Relaxed structures: GeSiCSn

In GeSiCSn, every Ge atom was replaced by V or Pb. Each began in the structure of GeSiCSn, and the atoms and the lattice relaxed within its symmetry.

GeSiCSn (R3m), unstable to distortion according to a learned potential, relaxed in rev-vdW-DF2 (VASP):
{"group": "R3m", "cell": {"a": 3.35, "c": 45.336}, "sites": [["C", "3a", 0, 0, 0.4966], ["C", "3a", 0, 0, 0.7618], ["Ge", "3a", 0, 0, 0.0274], ["Ge", "3a", 0, 0, 0.235], ["Si", "3a", 0, 0, 0.0822], ["Si", "3a", 0, 0, 0.5372], ["Sn", "3a", 0, 0, 0.2993], ["Sn", "3a", 0, 0, 0.8105]]}

PbSiCSn (R3m), unstable to distortion according to a learned potential, relaxed in rev-vdW-DF2 (VASP):
{"group": "R3m", "cell": {"a": 3.309, "c": 52.841}, "sites": [["C", "3a", 0, 0, 0.2368], ["C", "3a", 0, 0, 0.5104], ["Pb", "3a", 0, 0, 0.7563], ["Pb", "3a", 0, 0, 0.9677], ["Si", "3a", 0, 0, 0.4756], ["Si", "3a", 0, 0, 0.9142], ["Sn", "3a", 0, 0, 0.1943], ["Sn", "3a", 0, 0, 0.6947]]}

PbSiCSn (R3m), held on the lattice of GeSiCSn, relaxed in rev-vdW-DF2 (VASP):
{"group": "R3m", "cell": {"a": 3.35, "c": 45.336}, "sites": [["C", "3a", 0, 0, 0.4919], ["C", "3a", 0, 0, 0.7602], ["Pb", "3a", 0, 0, 0.0261], ["Pb", "3a", 0, 0, 0.2425], ["Si", "3a", 0, 0, 0.0833], ["Si", "3a", 0, 0, 0.5316], ["Sn", "3a", 0, 0, 0.3067], ["Sn", "3a", 0, 0, 0.8078]]}
